Trigonal CsIrS2 from first principles

This crystal was modelled from KIrS2 (P-3m1) by replacing K by Cs.

r2SCAN: meta-GGA DFT (our DFT code), gave the structure
HSE06: hybrid DFT (our DFT code), at the r2SCAN geometry
PBEsol: plane-wave DFT (our DFT code), relaxed for itself
r2SCAN+SOC: meta-GGA DFT (our DFT code), relaxed for itself

Computing times, on virtual CPUs of a shared AMD EPYC server
Method | k-points | One run
r2SCAN (our DFT code) | 10×10×5 | 25 s on 1 CPU
PBEsol (our DFT code) | 10×10×5 | 19 s on 1 CPU
MS1 (VASP) | 10×10×5 | not given
r2SCAN+SOC (our DFT code) | 10×10×5 | 38 s on 1 CPU
DD-r2SCANH (VASP) | 6×6×3 | not given
HSE06 (our DFT code) | 5×5×3 | 23 s on 1 CPU
RPA@r2SCAN (VASP) | n/a | not given
One run is the wall time to compute the 4-atom cell from scratch, at fixed geometry with those k-points, plus any analysis of its bands, orbitals and charges, which differs between methods. One run of DD-r2SCANH (VASP) leaves out the run for its permittivity. Semilocal runs correct the energies, forces and stresses of HSE06 (our DFT code) for a coarse k-mesh, and a single run's time leaves them out. The RPA's time for a cell covers about twenty starts of its program, on the primitive cell and several k-meshes, which count as one run.

The formation energy's elemental references include the S8 molecule. The HSE06 k-mesh is coarse, which can put its gap about 0.05 eV off.

{"space_group": "P-3m1 (No. 164)", "abc_angstrom": [3.734, 3.734, 7.548], "angles": [90, 90, 120], "sites": [["S", "2d", 0.3333, 0.6667, 0.3529], ["Cs", "1a", 0, 0, 0], ["Ir", "1b", 0, 0, 0.5]]}

Property | r2SCAN | HSE06 | PBEsol | r2SCAN+SOC
Band gap (eV) | 1.49 | 2.23 | 1.20 | 1.46
Formation energy (eV/atom) | −0.812 | n/a | −0.722 | −0.814
Volume per atom (Å³) | 22.78 | n/a | 22.08 | 22.83
Mean static permittivity | 10.9 | n/a | 12.4 | n/a
Bulk modulus (GPa) | n/a | n/a | 78 | n/a
Harmonic-mean electron mass (m_e) | 0.619 | 0.593 | n/a | 0.621
Harmonic-mean hole mass (m_e) | 0.95 | 0.90 | 0.88 | 1.10
Long-wavelength refractive index | 2.84 | n/a | 3.07 | n/a
Shear modulus (GPa) | n/a | n/a | 42 | n/a
Debye temperature from elasticity (K) | n/a | n/a | 283 | n/a
Highest TO phonon at Γ (cm⁻¹) | 342 | n/a | 340 | n/a

In r2SCAN the gap is indirect; the valence edge is mainly Ir d and S p.

At 0 K, r2SCAN finds no imaginary vibration at the zone centre. The RPA's numerical error is about 5 meV per atom in a crystal with a clear gap and 15 in one without, or at times three times that, so it doesn't resolve smaller differences. In RPA@r2SCAN (VASP), at the r2SCAN geometry, this crystal's formation energy from the elements is −0.839 eV/atom.